Relaxed structures: Zr2TiSi2

In Zr2TiSi2, every Si atom was replaced by C or Ge. Each began in the structure of Zr2TiSi2, and the atoms and the lattice relaxed within its symmetry.

Zr2TiSi2 (P4/mbm), relaxed in OFR2 (VASP):
{"group": "P4/mbm", "cell": {"a": 6.834, "c": 3.73}, "sites": [["Si", "4h", 0.1258, 0.3742, 0.5], ["Ti", "2b", 0, 0, 0.5], ["Zr", "4g", 0.1739, 0.6739, 0]]}

Zr2TiC2 (P4/mbm), relaxed in PBEsol (GPAW):
{"group": "P4/mbm", "cell": {"a": 6.227, "c": 3.259}, "sites": [["C", "4h", 0.1557, 0.3443, 0.5], ["Ti", "2b", 0, 0, 0.5], ["Zr", "4g", 0.1601, 0.6601, 0]]}

Zr2TiC2 (P4/mbm), relaxed in OFR2 (VASP):
{"group": "P4/mbm", "cell": {"a": 6.27, "c": 3.287}, "sites": [["C", "4h", 0.1577, 0.3423, 0.5], ["Ti", "2b", 0, 0, 0.5], ["Zr", "4g", 0.16, 0.66, 0]]}

Zr2TiGe2 (P4/mbm), relaxed in PBEsol (GPAW):
{"group": "P4/mbm", "cell": {"a": 6.92, "c": 3.747}, "sites": [["Ge", "4h", 0.132, 0.368, 0.5], ["Ti", "2b", 0, 0, 0.5], ["Zr", "4g", 0.1712, 0.6712, 0]]}

Zr2TiGe2 (P4/mbm), relaxed in OFR2 (VASP):
{"group": "P4/mbm", "cell": {"a": 6.934, "c": 3.771}, "sites": [["Ge", "4h", 0.132, 0.368, 0.5], ["Ti", "2b", 0, 0, 0.5], ["Zr", "4g", 0.1711, 0.6711, 0]]}

Zr2TiGe2 (P4/mbm), held on the lattice of Zr2TiSi2, relaxed in r2SCAN (VASP):
{"group": "P4/mbm", "cell": {"a": 6.868, "c": 3.752}, "sites": [["Ge", "4h", 0.1314, 0.3686, 0.5], ["Ti", "2b", 0, 0, 0.5], ["Zr", "4g", 0.1716, 0.6716, 0]]}

Zr2TiGe2 (P4/mbm), held on the lattice of Zr2TiSi2, relaxed in PBEsol (GPAW):
{"group": "P4/mbm", "cell": {"a": 6.817, "c": 3.709}, "sites": [["Ge", "4h", 0.1316, 0.3684, 0.5], ["Ti", "2b", 0, 0, 0.5], ["Zr", "4g", 0.1717, 0.6717, 0]]}

Zr2TiGe2 (P4/mbm), held on the lattice of Zr2TiSi2, relaxed in OFR2 (VASP):
{"group": "P4/mbm", "cell": {"a": 6.834, "c": 3.73}, "sites": [["Ge", "4h", 0.1316, 0.3684, 0.5], ["Ti", "2b", 0, 0, 0.5], ["Zr", "4g", 0.1715, 0.6715, 0]]}
